Relaxed structures: Cs2TlFeF6

In Cs2TlFeF6, one Tl atom in 4 was replaced by Cd or Hg. All runs used one cell of 40 atoms, in which the atoms and the lattice relaxed.

Hg substituting for Tl in Cs2TlFeF6 (Fm-3m), 1 in 4, spin-polarized, relaxed in LDA (VASP):
{"group": "Pm-3m", "cell": {"a": 8.929}, "sites": [["Cs", "8g", 0.2521, 0.2521, 0.2521], ["F", "6e", 0, 0, 0.215], ["F", "6f", 0.2158, 0.5, 0.5], ["F", "12h", 0, 0.2856, 0.5], ["Fe", "1a", 0, 0, 0], ["Fe", "3c", 0, 0.5, 0.5], ["Hg", "1b", 0.5, 0.5, 0.5], ["Tl", "3d", 0, 0, 0.5]]}
